Relaxed structures: Ti4MoNi

In Ti4MoNi, a fraction x of the Ti atoms was replaced by Nb. Every composition used one cell of 12 atoms with 8 of these sites, and the atoms and the lattice relaxed.

Ti4MoNi (P4/mmm), relaxed in PBEsol (our DFT code):
{"group": "P4/mmm", "cell": {"a": 3.088, "c": 9.376}, "sites": [["Mo", "1a", 0, 0, 0], ["Ni", "1d", 0.5, 0.5, 0.5], ["Ti", "2g", 0, 0, 0.3467], ["Ti", "2h", 0.5, 0.5, 0.1625]]}

Ti4MoNi (P4/mmm), relaxed in SOGGA (VASP):
{"group": "P4/mmm", "cell": {"a": 3.081, "c": 9.351}, "sites": [["Mo", "1a", 0, 0, 0], ["Ni", "1d", 0.5, 0.5, 0.5], ["Ti", "2g", 0, 0, 0.3466], ["Ti", "2h", 0.5, 0.5, 0.1628]]}

Ti4MoNi (P4/mmm), relaxed in r2SCAN+rVV10 (our DFT code):
{"group": "P4/mmm", "cell": {"a": 3.106, "c": 9.441}, "sites": [["Mo", "1a", 0, 0, 0], ["Ni", "1d", 0.5, 0.5, 0.5], ["Ti", "2g", 0, 0, 0.3472], ["Ti", "2h", 0.5, 0.5, 0.1617]]}

Ti4MoNi (P4/mmm), relaxed in HSE06 (our DFT code):
{"group": "P4/mmm", "cell": {"a": 3.101, "c": 9.501}, "sites": [["Mo", "1a", 0, 0, 0], ["Ni", "1d", 0.5, 0.5, 0.5], ["Ti", "2g", 0, 0, 0.3454], ["Ti", "2h", 0.5, 0.5, 0.1601]]}

Ti4MoNi (P4/mmm), relaxed in HSEsol (our DFT code):
{"group": "P4/mmm", "cell": {"a": 3.074, "c": 9.404}, "sites": [["Mo", "1a", 0, 0, 0], ["Ni", "1d", 0.5, 0.5, 0.5], ["Ti", "2g", 0, 0, 0.3459], ["Ti", "2h", 0.5, 0.5, 0.1608]]}

Ti7NbMo2Ni2 (I4mm), relaxed in PBEsol (our DFT code):
{"group": "I4mm", "cell": {"a": 4.377, "c": 18.802}, "sites": [["Mo", "2a", 0, 0, 0.0005], ["Mo", "2a", 0, 0, 0.4987], ["Nb", "2a", 0, 0, 0.1723], ["Ni", "4b", 0, 0.5, 0.251], ["Ti", "2a", 0, 0, 0.3276], ["Ti", "2a", 0, 0, 0.6729], ["Ti", "2a", 0, 0, 0.8271], ["Ti", "4b", 0, 0.5, 0.081], ["Ti", "4b", 0, 0.5, 0.4185]]}

Ti7NbMo2Ni2 (I4mm), relaxed in SOGGA (VASP):
{"group": "I4mm", "cell": {"a": 4.366, "c": 18.754}, "sites": [["Mo", "2a", 0, 0, 0.0006], ["Mo", "2a", 0, 0, 0.4987], ["Nb", "2a", 0, 0, 0.1723], ["Ni", "4b", 0, 0.5, 0.2509], ["Ti", "2a", 0, 0, 0.3276], ["Ti", "2a", 0, 0, 0.6728], ["Ti", "2a", 0, 0, 0.8271], ["Ti", "4b", 0, 0.5, 0.0811], ["Ti", "4b", 0, 0.5, 0.4184]]}

Ti7NbMo2Ni2 (I4mm), relaxed in r2SCAN+rVV10 (our DFT code):
{"group": "I4mm", "cell": {"a": 4.399, "c": 18.952}, "sites": [["Mo", "2a", 0, 0, 0.0007], ["Mo", "2a", 0, 0, 0.4985], ["Nb", "2a", 0, 0, 0.1727], ["Ni", "4b", 0, 0.5, 0.2511], ["Ti", "2a", 0, 0, 0.3272], ["Ti", "2a", 0, 0, 0.6729], ["Ti", "2a", 0, 0, 0.8266], ["Ti", "4b", 0, 0.5, 0.0807], ["Ti", "4b", 0, 0.5, 0.4189]]}

Ti7NbMo2Ni2 (I4mm), relaxed in HSE06 (our DFT code):
{"group": "I4mm", "cell": {"a": 4.391, "c": 19.062}, "sites": [["Mo", "2a", 0, 0, 0.001], ["Mo", "2a", 0, 0, 0.4985], ["Nb", "2a", 0, 0, 0.1722], ["Ni", "4b", 0, 0.5, 0.2509], ["Ti", "2a", 0, 0, 0.3281], ["Ti", "2a", 0, 0, 0.6719], ["Ti", "2a", 0, 0, 0.8272], ["Ti", "4b", 0, 0.5, 0.0799], ["Ti", "4b", 0, 0.5, 0.4196]]}

Ti7NbMo2Ni2 (I4mm), relaxed in HSEsol (our DFT code):
{"group": "I4mm", "cell": {"a": 4.356, "c": 18.873}, "sites": [["Mo", "2a", 0, 0, 0.0011], ["Mo", "2a", 0, 0, 0.4985], ["Nb", "2a", 0, 0, 0.1723], ["Ni", "4b", 0, 0.5, 0.251], ["Ti", "2a", 0, 0, 0.328], ["Ti", "2a", 0, 0, 0.6721], ["Ti", "2a", 0, 0, 0.827], ["Ti", "4b", 0, 0.5, 0.0801], ["Ti", "4b", 0, 0.5, 0.4193]]}

Ti2Nb2MoNi (P4mm), relaxed in PBEsol (our DFT code):
{"group": "P4mm", "cell": {"a": 3.127, "c": 9.471}, "sites": [["Mo", "1a", 0, 0, 0.9975], ["Nb", "1a", 0, 0, 0.3471], ["Nb", "1b", 0.5, 0.5, 0.8331], ["Ni", "1b", 0.5, 0.5, 0.504], ["Ti", "1a", 0, 0, 0.6564], ["Ti", "1b", 0.5, 0.5, 0.1618]]}

Ti2Nb2MoNi (P4mm), relaxed in SOGGA (VASP):
{"group": "P4mm", "cell": {"a": 3.118, "c": 9.443}, "sites": [["Mo", "1a", 0, 0, 0.9977], ["Nb", "1a", 0, 0, 0.3471], ["Nb", "1b", 0.5, 0.5, 0.8329], ["Ni", "1b", 0.5, 0.5, 0.5039], ["Ti", "1a", 0, 0, 0.6563], ["Ti", "1b", 0.5, 0.5, 0.1621]]}

Ti2Nb2MoNi (P4mm), relaxed in r2SCAN+rVV10 (our DFT code):
{"group": "P4mm", "cell": {"a": 3.14, "c": 9.546}, "sites": [["Mo", "1a", 0, 0, 0.997], ["Nb", "1a", 0, 0, 0.3478], ["Nb", "1b", 0.5, 0.5, 0.8335], ["Ni", "1b", 0.5, 0.5, 0.5042], ["Ti", "1a", 0, 0, 0.656], ["Ti", "1b", 0.5, 0.5, 0.1615]]}

Ti2Nb2MoNi (P4mm), relaxed in HSE06 (our DFT code):
{"group": "P4mm", "cell": {"a": 3.128, "c": 9.628}, "sites": [["Mo", "1b", 0.5, 0.5, 0.9955], ["Nb", "1a", 0, 0, 0.8348], ["Nb", "1b", 0.5, 0.5, 0.3471], ["Ni", "1a", 0, 0, 0.5048], ["Ti", "1a", 0, 0, 0.1598], ["Ti", "1b", 0.5, 0.5, 0.658]]}

Ti2Nb2MoNi (P4mm), relaxed in HSEsol (our DFT code):
{"group": "P4mm", "cell": {"a": 3.105, "c": 9.536}, "sites": [["Mo", "1b", 0.5, 0.5, 0.9959], ["Nb", "1a", 0, 0, 0.8343], ["Nb", "1b", 0.5, 0.5, 0.3474], ["Ni", "1a", 0, 0, 0.5048], ["Ti", "1a", 0, 0, 0.1602], ["Ti", "1b", 0.5, 0.5, 0.6574]]}

TiNb3MoNi (I4/mmm), relaxed in PBEsol (our DFT code):
{"group": "I4/mmm", "cell": {"a": 4.495, "c": 18.689}, "sites": [["Mo", "2a", 0, 0, 0], ["Mo", "2b", 0, 0, 0.5], ["Nb", "4e", 0, 0, 0.1728], ["Nb", "8g", 0, 0.5, 0.0847], ["Ni", "4d", 0, 0.5, 0.25], ["Ti", "4e", 0, 0, 0.3268]]}

TiNb3MoNi (I4/mmm), relaxed in SOGGA (VASP):
{"group": "I4/mmm", "cell": {"a": 4.482, "c": 18.641}, "sites": [["Mo", "2a", 0, 0, 0], ["Mo", "2b", 0, 0, 0.5], ["Nb", "4e", 0, 0, 0.1728], ["Nb", "8g", 0, 0.5, 0.0848], ["Ni", "4d", 0, 0.5, 0.25], ["Ti", "4e", 0, 0, 0.3268]]}

TiNb3MoNi (I4/mmm), relaxed in r2SCAN+rVV10 (our DFT code):
{"group": "I4/mmm", "cell": {"a": 4.511, "c": 18.85}, "sites": [["Mo", "2a", 0, 0, 0], ["Mo", "2b", 0, 0, 0.5], ["Nb", "4e", 0, 0, 0.1731], ["Nb", "8g", 0, 0.5, 0.0844], ["Ni", "4d", 0, 0.5, 0.25], ["Ti", "4e", 0, 0, 0.3265]]}

TiNb3MoNi (I4/mmm), relaxed in HSE06 (our DFT code):
{"group": "I4/mmm", "cell": {"a": 4.499, "c": 18.954}, "sites": [["Mo", "2a", 0, 0, 0], ["Mo", "2b", 0, 0, 0.5], ["Nb", "4e", 0, 0, 0.1723], ["Nb", "8g", 0, 0.5, 0.0837], ["Ni", "4d", 0, 0.5, 0.25], ["Ti", "4e", 0, 0, 0.3267]]}

TiNb3MoNi (I4/mmm), relaxed in HSEsol (our DFT code):
{"group": "I4/mmm", "cell": {"a": 4.47, "c": 18.761}, "sites": [["Mo", "2a", 0, 0, 0], ["Mo", "2b", 0, 0, 0.5], ["Nb", "4e", 0, 0, 0.1727], ["Nb", "8g", 0, 0.5, 0.084], ["Ni", "4d", 0, 0.5, 0.25], ["Ti", "4e", 0, 0, 0.3266]]}

Nb4MoNi (P4/mmm), relaxed in r2SCAN (our DFT code):
{"group": "P4/mmm", "cell": {"a": 3.243, "c": 9.33}, "sites": [["Mo", "1a", 0, 0, 0], ["Nb", "2g", 0, 0, 0.3468], ["Nb", "2h", 0.5, 0.5, 0.1696], ["Ni", "1d", 0.5, 0.5, 0.5]]}

Nb4MoNi (P4/mmm), relaxed in PBEsol (our DFT code):
{"group": "P4/mmm", "cell": {"a": 3.222, "c": 9.238}, "sites": [["Mo", "1a", 0, 0, 0], ["Nb", "2g", 0, 0, 0.3468], ["Nb", "2h", 0.5, 0.5, 0.17], ["Ni", "1d", 0.5, 0.5, 0.5]]}

Nb4MoNi (P4/mmm), relaxed in SOGGA (VASP):
{"group": "P4/mmm", "cell": {"a": 3.211, "c": 9.212}, "sites": [["Mo", "1a", 0, 0, 0], ["Nb", "2g", 0, 0, 0.3468], ["Nb", "2h", 0.5, 0.5, 0.1701], ["Ni", "1d", 0.5, 0.5, 0.5]]}

Nb4MoNi (P4/mmm), relaxed in r2SCAN+rVV10 (our DFT code):
{"group": "P4/mmm", "cell": {"a": 3.235, "c": 9.302}, "sites": [["Mo", "1a", 0, 0, 0], ["Nb", "2g", 0, 0, 0.3471], ["Nb", "2h", 0.5, 0.5, 0.1697], ["Ni", "1d", 0.5, 0.5, 0.5]]}

Nb4MoNi (P4/mmm), relaxed in HSE06 (our DFT code):
{"group": "P4/mmm", "cell": {"a": 3.229, "c": 9.308}, "sites": [["Mo", "1a", 0, 0, 0], ["Nb", "2g", 0, 0, 0.3458], ["Nb", "2h", 0.5, 0.5, 0.169], ["Ni", "1d", 0.5, 0.5, 0.5]]}

Nb4MoNi (P4/mmm), relaxed in HSEsol (our DFT code):
{"group": "P4/mmm", "cell": {"a": 3.21, "c": 9.22}, "sites": [["Mo", "1a", 0, 0, 0], ["Nb", "2g", 0, 0, 0.3465], ["Nb", "2h", 0.5, 0.5, 0.1695], ["Ni", "1d", 0.5, 0.5, 0.5]]}
